Computed properties of BaCuSnS4 (I4mm)

This crystal was built from CaCuZrO4 (I4mm; itself made from Gd2CuO4 by substitution) by replacing Zr by Sn, then replacing Ca by Ba, then replacing O by S.

Structure relaxed by PBEsol in the program GPAW. Relaxed separately: the machine-learned potential SevenNet-l3i5.

Computing times, on virtual CPUs of a shared server
Method | k-points | One run
PBEsol (GPAW) | 8×8×8 | 3.4 min on 8 CPUs
SevenNet-l3i5 | n/a | under 1 s on 1 CPU
One run is the wall time to compute the 7-atom cell from scratch, at fixed geometry with those k-points, plus any analysis of its bands, orbitals and charges, which differs between methods.

A machine-learned potential finds that this structure, once disturbed, distorts and gains at least 256 meV per atom. The density of states is a broadened average over interpolated bands, and can be 20% or more from the value at the Fermi level itself. The formation energy's elemental references include the S8 molecule.

The crystal is tetragonal (I4mm). Its primitive cell in fractional coordinates:
a, b, c = 4.573, 4.573, 8.36 Å; α, β, γ = 105.87°, 74.13°, 90°
S 0.5147 0.9853 0.9705
S 0.0147 0.4853 0.9705
S 0.7296 0.7704 0.5407
S 0.2296 0.2704 0.5407
Ba 0.3687 0.6313 0.2626
Cu 0.0042 0.9958 0.9917
Sn 0.6383 0.3617 0.7233

Property | PBEsol | SevenNet-l3i5
Formation energy (eV/atom) | −0.553 | −0.555
Volume per atom (Å³) | 23.03 | 23.85
Density of states at E_F (states/eV per atom) | 0.66 | n/a

It has no band gap in PBEsol, and the states at the Fermi level are mainly S p. Local-orbital revPBE in the program SIESTA disagrees on the volume per atom, giving 25.67 Å³.

At 0 K, SevenNet-l3i5 finds it unstable, with imaginary vibration at the zone centre (down to 57i cm⁻¹).